Relaxed structures: LuPdSn

In LuPdSn, one Lu atom in 9 was replaced by Sc, Y or Hf. All runs used one cell of 27 atoms, in which the atoms and the lattice relaxed.

LuPdSn (P31m), relaxed in r2SCAN:
{"group": "P31m", "cell": {"a": 7.465, "c": 3.883}, "sites": [["Lu", "3c", 0, 0.4036, 0.0001], ["Pd", "1a", 0, 0, 0.9995], ["Pd", "2b", "1/3", "2/3", 0.5005], ["Sn", "3c", 0, 0.7379, 0.4997]]}

LuPdSn (P31m), relaxed in PBEsol:
{"group": "P31m", "cell": {"a": 7.443, "c": 3.813}, "sites": [["Lu", "3c", 0, 0.4028, 0.9999], ["Pd", "1a", 0, 0, 0.0003], ["Pd", "2b", "1/3", "2/3", 0.4996], ["Sn", "3c", 0, 0.7368, 0.5002]]}

LuPdSn (P31m), relaxed in HSE06:
{"group": "P31m", "cell": {"a": 7.487, "c": 3.887}, "sites": [["Lu", "3c", 0, 0.4045, 0.9998], ["Pd", "1a", 0, 0, 0.0005], ["Pd", "2b", "1/3", "2/3", 0.4995], ["Sn", "3c", 0, 0.7393, 0.5003]]}

LuPdSn (P31m), relaxed in HISS:
{"group": "P31m", "cell": {"a": 7.481, "c": 3.866}, "sites": [["Lu", "3c", 0, 0.404, 0.9998], ["Pd", "1a", 0, 0, 0.0005], ["Pd", "2b", "1/3", "2/3", 0.4996], ["Sn", "3c", 0, 0.7393, 0.5003]]}

Sc substituting for Lu in LuPdSn (P31m), 1 in 9, relaxed in r2SCAN:
27
Lattice="-3.7383 6.4776 3.837 -3.7383 -6.4776 3.837 7.4771 0 3.8376" pbc="T T T"
Lu -1.52 -2.583 3.848
Pd -0.009 0 3.842
Lu 3.013 0 3.817
Lu -1.52 2.583 3.848
Sn -2.754 -4.781 5.741
Pd -0.005 -4.328 5.689
Sn 0.991 -1.707 5.749
Sn 5.507 0 5.747
Sn 0.991 1.707 5.749
Pd -0.005 4.328 5.689
Sn -2.754 4.781 5.741
Pd -3.739 -2.154 5.824
Pd 3.743 -2.158 5.759
Sn -1.984 0 5.809
Pd -3.739 2.154 5.824
Pd 3.743 2.158 5.759
Lu 2.228 -3.869 7.67
Lu -1.476 -2.619 7.669
Sc -4.519 0 7.677
Pd 0.027 0 7.678
Lu 3.025 0 7.694
Lu -1.476 2.619 7.669
Lu 2.228 3.869 7.67
Sn -1.985 0 9.547
Sn 1.002 -1.702 9.611
Sn 1.002 1.702 9.611
Pd -0.006 0 11.499

Sc substituting for Lu in LuPdSn (P31m), 1 in 9, relaxed in PBEsol:
27
Lattice="-3.7418 6.4844 3.7366 -3.7418 -6.4844 3.7366 7.4841 0 3.7372" pbc="T T T"
Pd -0.012 0 3.745
Lu 3.005 0 3.714
Lu -1.52 -2.567 3.75
Lu -1.52 2.567 3.75
Pd -0.005 -4.332 5.522
Pd -0.005 4.332 5.522
Sn -2.751 -4.772 5.59
Pd 3.747 -2.159 5.609
Sn 1.002 -1.723 5.597
Sn 5.495 0 5.595
Sn 1.002 1.723 5.597
Pd 3.747 2.159 5.609
Sn -2.751 4.772 5.59
Pd -3.743 -2.158 5.687
Sn -2.005 0 5.671
Pd -3.743 2.158 5.687
Lu 2.233 -3.884 7.467
Lu -1.46 -2.616 7.466
Sc -4.542 0 7.475
Pd 0.033 0 7.48
Lu 3.019 0 7.497
Lu -1.46 2.616 7.466
Lu 2.233 3.884 7.467
Sn -2.007 0 9.286
Sn 1.015 -1.721 9.364
Sn 1.015 1.721 9.364
Pd -0.013 0 11.192

Sc substituting for Lu in LuPdSn (P31m), 1 in 9, relaxed in HSE06:
27
Lattice="-3.7478 6.4908 3.8424 -3.7478 -6.4908 3.8424 7.4966 0 3.8434" pbc="T T T"
Pd -0.01 0 3.847
Lu 3.029 0 3.818
Lu -1.528 -2.591 3.856
Lu -1.528 2.591 3.856
Sn -2.769 -4.8 5.748
Pd -0.007 -4.342 5.683
Pd -0.007 4.342 5.683
Sn -2.769 4.8 5.748
Pd -3.751 -2.152 5.847
Pd 3.754 -2.162 5.767
Sn 0.989 -1.7 5.756
Sn -1.975 0 5.826
Sn 5.532 0 5.754
Sn 0.989 1.7 5.756
Pd -3.751 2.152 5.847
Pd 3.754 2.162 5.767
Lu 2.23 -3.87 7.68
Lu -1.479 -2.631 7.679
Sc -4.534 0 7.688
Pd 0.033 0 7.69
Lu 3.042 0 7.71
Lu -1.479 2.631 7.679
Lu 2.23 3.87 7.68
Sn 1.001 -1.695 9.629
Sn -1.977 0 9.553
Sn 1.001 1.695 9.629
Pd -0.005 0 11.515

Sc substituting for Lu in LuPdSn (P31m), 1 in 9, relaxed in HISS:
27
Lattice="-3.7425 6.48 3.8319 -3.7425 -6.48 3.8319 7.4856 0 3.8326" pbc="T T T"
Lu -1.523 -2.589 3.844
Pd -0.008 0 3.836
Lu 3.023 0 3.809
Lu -1.523 2.589 3.844
Sn -2.765 -4.792 5.733
Pd -0.007 -4.336 5.674
Sn 0.986 -1.696 5.741
Sn 5.527 0 5.738
Sn 0.986 1.696 5.741
Pd -0.007 4.336 5.674
Sn -2.765 4.792 5.733
Pd 3.748 -2.159 5.751
Pd -3.746 -2.148 5.824
Sn -1.971 0 5.807
Pd -3.746 2.148 5.824
Pd 3.748 2.159 5.751
Lu 2.228 -3.865 7.659
Lu -1.481 -2.624 7.659
Sc -4.528 0 7.667
Pd 0.03 0 7.669
Lu 3.036 0 7.687
Lu -1.481 2.624 7.659
Lu 2.228 3.865 7.659
Sn -1.972 0 9.53
Sn 0.998 -1.691 9.6
Sn 0.998 1.691 9.6
Pd -0.002 0 11.483

Y substituting for Lu in LuPdSn (P31m), 1 in 9, relaxed in r2SCAN:
27
Lattice="-3.7232 6.4632 3.9122 -3.7232 -6.4632 3.9122 7.4468 0 3.9126" pbc="T T T"
Lu -1.495 -2.621 3.904
Pd 0.005 0 3.909
Lu 3.008 0 3.932
Pd 7.44 0 3.915
Lu -1.495 2.621 3.904
Pd -3.717 -2.168 5.814
Sn -1.943 0 5.835
Pd -3.717 2.168 5.814
Sn -2.746 -4.773 5.87
Pd 0.005 -4.295 5.925
Pd 3.722 -2.155 5.873
Sn 0.967 -1.687 5.872
Sn 5.503 0 5.873
Sn 0.967 1.687 5.872
Pd 3.722 2.155 5.873
Pd 0.005 4.295 5.925
Sn -2.746 4.773 5.87
Lu 2.221 -3.853 7.828
Lu -1.518 -2.612 7.831
Y -4.409 0 7.822
Pd -0.02 0 7.821
Lu 3.001 0 7.808
Lu -1.518 2.612 7.831
Lu 2.221 3.853 7.828
Sn 0.967 -1.689 9.772
Sn -1.943 0 9.805
Sn 0.967 1.689 9.772

Y substituting for Lu in LuPdSn (P31m), 1 in 9, relaxed in PBEsol:
27
Lattice="-3.7175 6.4542 3.8282 -3.7175 -6.4542 3.8282 7.4355 0 3.8286" pbc="T T T"
Lu -1.484 -2.613 3.82
Pd 0.007 0 3.825
Lu 2.993 0 3.849
Pd 7.431 0 3.832
Lu -1.484 2.613 3.82
Sn -2.735 -4.756 5.743
Pd -3.711 -2.164 5.685
Pd 3.716 -2.153 5.747
Sn 0.972 -1.696 5.749
Sn -1.953 0 5.707
Sn 5.484 0 5.749
Sn 0.972 1.696 5.749
Pd -3.711 2.164 5.685
Pd 3.716 2.153 5.747
Sn -2.735 4.756 5.743
Pd 0.005 -4.29 5.801
Pd 0.005 4.29 5.801
Lu 2.986 0 7.64
Lu 2.223 -3.857 7.66
Lu -1.516 -2.597 7.663
Y -4.412 0 7.653
Pd -0.021 0 7.653
Lu -1.516 2.597 7.663
Lu 2.223 3.857 7.66
Sn 0.971 -1.697 9.562
Sn -1.954 0 9.597
Sn 0.971 1.697 9.562

Y substituting for Lu in LuPdSn (P31m), 1 in 9, relaxed in HSE06:
27
Lattice="-3.7281 6.4711 3.9259 -3.7281 -6.4711 3.9259 7.4564 0 3.9261" pbc="T T T"
Lu -1.505 -2.628 3.92
Pd 0.003 0 3.923
Lu 3.021 0 3.942
Pd 7.45 0 3.927
Lu -1.505 2.628 3.92
Pd -3.723 -2.169 5.848
Pd -3.723 2.169 5.848
Sn -2.757 -4.793 5.888
Pd 0.004 -4.302 5.931
Pd 3.726 -2.157 5.893
Sn 0.962 -1.677 5.892
Sn -1.934 0 5.864
Sn 5.523 0 5.892
Sn 0.962 1.677 5.892
Pd 3.726 2.157 5.893
Pd 0.004 4.302 5.931
Sn -2.757 4.793 5.888
Pd -0.015 0 7.849
Lu 3.017 0 7.839
Lu 2.218 -3.848 7.855
Lu -1.52 -2.625 7.857
Y -4.41 0 7.85
Lu -1.52 2.625 7.857
Lu 2.218 3.848 7.855
Sn 0.963 -1.678 9.81
Sn -1.933 0 9.834
Sn 0.963 1.678 9.81

Y substituting for Lu in LuPdSn (P31m), 1 in 9, relaxed in HISS:
27
Lattice="-3.725 6.4658 3.9069 -3.725 -6.4658 3.9069 7.4503 0 3.9072" pbc="T T T"
Lu -1.502 -2.624 3.9
Pd 0.003 0 3.904
Lu 3.016 0 3.923
Pd 7.445 0 3.908
Lu -1.502 2.624 3.9
Pd -3.721 -2.167 5.819
Sn -1.932 0 5.834
Pd -3.721 2.167 5.819
Sn -2.755 -4.788 5.86
Pd 0.004 -4.298 5.904
Pd 3.723 -2.156 5.864
Sn 0.962 -1.676 5.863
Sn 5.519 0 5.863
Sn 0.962 1.676 5.863
Pd 3.723 2.156 5.864
Pd 0.004 4.298 5.904
Sn -2.755 4.788 5.86
Lu 2.218 -3.848 7.817
Lu -1.518 -2.62 7.82
Y -4.409 0 7.813
Pd -0.015 0 7.811
Lu 3.012 0 7.801
Lu -1.518 2.62 7.82
Lu 2.218 3.848 7.817
Sn 0.962 -1.678 9.761
Sn -1.931 0 9.788
Sn 0.962 1.678 9.761

Hf substituting for Lu in LuPdSn (P31m), 1 in 9, relaxed in r2SCAN:
27
Lattice="-3.7359 6.4616 3.842 -3.7359 -6.4616 3.842 7.4786 0 3.8488" pbc="T T T"
Lu 3.018 0 3.809
Lu -1.556 -2.548 3.87
Pd -0.016 0 3.857
Lu -1.556 2.548 3.87
Pd -0.017 -4.347 5.592
Pd -0.017 4.347 5.592
Sn 1.003 -1.715 5.748
Sn 1.003 1.715 5.748
Sn -2.773 -4.76 5.764
Pd 3.751 -2.152 5.767
Sn -1.978 0 5.849
Sn 5.508 0 5.751
Pd 3.751 2.152 5.767
Sn -2.773 4.76 5.764
Pd -3.747 -2.125 5.944
Pd -3.747 2.125 5.944
Lu 2.229 -3.857 7.678
Lu -1.428 -2.62 7.674
Pd -7.454 0 7.675
Hf -4.544 0 7.695
Pd 0.059 0 7.682
Lu 3.043 0 7.715
Lu -1.428 2.62 7.674
Lu 2.229 3.857 7.678
Sn -1.958 0 9.543
Sn 1.011 -1.698 9.628
Sn 1.011 1.698 9.628

Hf substituting for Lu in LuPdSn (P31m), 1 in 9, relaxed in PBEsol:
27
Lattice="-3.7222 6.4395 3.7783 -3.7222 -6.4395 3.7783 7.4521 0 3.7858" pbc="T T T"
Lu 3.009 0 3.744
Lu -1.558 -2.53 3.81
Pd -0.021 0 3.799
Lu -1.558 2.53 3.81
Pd -0.014 -4.328 5.486
Pd -0.014 4.328 5.486
Sn 1.006 -1.715 5.647
Sn 1.006 1.715 5.647
Sn -2.761 -4.738 5.674
Pd 3.738 -2.142 5.671
Sn 5.483 0 5.655
Pd 3.738 2.142 5.671
Sn -2.761 4.738 5.674
Sn -1.98 0 5.764
Pd -3.733 -2.123 5.861
Pd -3.733 2.123 5.861
Lu -1.408 -2.615 7.545
Pd -7.433 0 7.545
Lu -1.408 2.615 7.545
Lu 2.222 -3.845 7.55
Hf -4.538 0 7.566
Pd 0.065 0 7.553
Lu 3.031 0 7.589
Lu 2.222 3.845 7.55
Sn -1.958 0 9.376
Sn 1.013 -1.7 9.47
Sn 1.013 1.7 9.47

Hf substituting for Lu in LuPdSn (P31m), 1 in 9, relaxed in HSE06:
27
Lattice="-3.748 6.4854 3.8368 -3.748 -6.4854 3.8368 7.5021 0 3.8429" pbc="T T T"
Lu 3.031 0 3.808
Lu -1.556 -2.563 3.865
Pd -0.016 0 3.856
Lu -1.556 2.563 3.865
Pd -0.018 -4.366 5.588
Pd -0.018 4.366 5.588
Sn 1.001 -1.714 5.741
Sn 5.537 0 5.744
Sn 1.001 1.714 5.741
Sn -2.785 -4.788 5.755
Pd 3.763 -2.161 5.759
Sn -1.979 0 5.845
Pd 3.763 2.161 5.759
Sn -2.785 4.788 5.755
Pd -3.759 -2.132 5.93
Pd -3.759 2.132 5.93
Lu 2.233 -3.868 7.668
Lu -1.439 -2.632 7.665
Pd -7.478 0 7.662
Hf -4.556 0 7.679
Pd 0.058 0 7.672
Lu 3.054 0 7.702
Lu -1.439 2.632 7.665
Lu 2.233 3.868 7.668
Sn -1.96 0 9.525
Sn 1.012 -1.695 9.616
Sn 1.012 1.695 9.616

Hf substituting for Lu in LuPdSn (P31m), 1 in 9, relaxed in HISS:
27
Lattice="-3.7413 6.4746 3.8233 -3.7413 -6.4746 3.8233 7.4883 0 3.8291" pbc="T T T"
Lu -1.549 -2.56 3.85
Pd -0.016 0 3.843
Lu 3.022 0 3.795
Lu -1.549 2.56 3.85
Pd -0.019 -4.359 5.575
Pd -0.019 4.359 5.575
Sn -2.779 -4.782 5.733
Pd 3.757 -2.158 5.738
Sn 0.999 -1.711 5.722
Sn 5.528 0 5.724
Sn 0.999 1.711 5.722
Pd 3.757 2.158 5.738
Sn -2.779 4.782 5.733
Sn -1.976 0 5.824
Pd -3.752 -2.13 5.902
Pd -3.752 2.13 5.902
Lu 2.23 -3.864 7.641
Lu -1.44 -2.624 7.638
Pd -7.466 0 7.634
Pd 0.056 0 7.645
Lu -1.44 2.624 7.638
Lu 2.23 3.864 7.641
Hf -4.549 0 7.652
Lu 3.047 0 7.674
Sn -1.958 0 9.492
Sn 1.01 -1.691 9.582
Sn 1.01 1.691 9.582
